Relaxed structures: Ge3N4

Biaxial strain was applied to Ge3N4 in the (0001) plane. Positive strain is tensile. The atoms and the rest of the lattice relaxed, so that the only stress is the imposed one.

Ge3N4 (P63/m), -1.2% biaxial strain in the (0001) plane, relaxed in PBEsol:
{"group": "P6_3/m", "cell": {"a": 7.96, "c": 3.103}, "sites": [["Ge", "6h", 0.1667, 0.4059, 0.75], ["N", "2d", "1/3", "2/3", 0.75], ["N", "6h", 0.0248, 0.3296, 0.25]]}

Ge3N4 (P63/m), -2.4% biaxial strain in the (0001) plane, relaxed in PBEsol:
{"group": "P6_3/m", "cell": {"a": 7.863, "c": 3.124}, "sites": [["Ge", "6h", 0.1635, 0.4052, 0.75], ["N", "2d", "1/3", "2/3", 0.75], ["N", "6h", 0.0238, 0.3288, 0.25]]}

Ge3N4 (P63/m), -3.6% biaxial strain in the (0001) plane, relaxed in PBEsol:
{"group": "P6_3/m", "cell": {"a": 7.767, "c": 3.147}, "sites": [["Ge", "6h", 0.1601, 0.4043, 0.75], ["N", "2d", "1/3", "2/3", 0.75], ["N", "6h", 0.0229, 0.3277, 0.25]]}

Ge3N4 (P63/m), -3.6% biaxial strain in the (0001) plane, other dimensions held, relaxed in PBEsol:
{"group": "P6_3/m", "cell": {"a": 7.767, "c": 3.085}, "sites": [["Ge", "6h", 0.1591, 0.4056, 0.75], ["N", "2d", "1/3", "2/3", 0.75], ["N", "6h", 0.0196, 0.3274, 0.25]]}
